Crystal record: BaZnInGa2 (Imm2)

The starting structure is a calculated one from the Alexandria database (agm005004383).

Structure relaxed by r2SCAN in our DFT code. Relaxed separately: PBEsol (our DFT code).

Computing times, on virtual CPUs of a shared AMD EPYC server
Method | k-points | One run
r2SCAN (our DFT code) | 8×8×8 | 1.9 min on 1 CPU
PBEsol (our DFT code) | 8×8×8 | 62 s on 1 CPU
LAK (VASP) | 8×8×8 | not given
r2SCAN-L (VASP) | 8×8×8 | not given
HSE06 (our DFT code) | 7×7×7 | 87 s on 4 CPUs
One run is the wall time to compute the 5-atom cell from scratch, at fixed geometry with those k-points, plus any analysis of its bands, orbitals and charges, which differs between methods.

The plasma energy is the unscreened one, from the bands' slopes on the Fermi surface, which was sampled on a fine grid of its own, and not on the k-mesh. It is not the plasmon's energy, which is shifted by transitions between bands. Among metals that have been measured, Drude fits to optical data mostly come within 10% of such values for simple and noble metals. They are up to about 40% lower for transition metals and their compounds, and lower still for strongly correlated ones. The mean over directions is a root mean square. The resistivity is only the part that phonons cause in a perfect, ordered crystal, by the Boltzmann equation with harmonic phonons and no thermal expansion. In tests, half of 74 compounds measured 1.1 to 2 times r2SCAN's value, or 1.2 to 2.1 times PBEsol's, in part from their defects. A quarter measured more, carbides often several times as much, and a few about a third less than was computed. The mean over directions is the inverse of the mean conductivity, and is near a polycrystal's value.

The crystal is orthorhombic (Imm2). Its primitive cell in fractional coordinates:
a, b, c = 4.569, 4.589, 6.534 Å; α, β, γ = 110.56°, 110.46°, 90°
Zn 0.6153 0.6153 0.2306
Ga 0.3882 0.3882 0.7763
Ga 0.7472 0.2472 0.4945
In 0.2485 0.7485 0.4969
Ba 0.001 0.001 0.0019

Property | Method and value
Formation energy (eV/atom) | r2SCAN gives −0.446, PBEsol gives −0.406
Volume per atom (Å³) | r2SCAN gives 23.80, PBEsol gives 23.02
Resistivity from phonons at 300 K (mean over directions), in μΩ cm | r2SCAN gives 21.7, PBEsol gives 19.1
Drude plasma energy (mean over directions), in eV | r2SCAN gives 5.16, PBEsol gives 5.23

It has no band gap in r2SCAN. It has none in HSE06 either.

At 0 K, r2SCAN finds no imaginary vibration in a supercell of 135 atoms.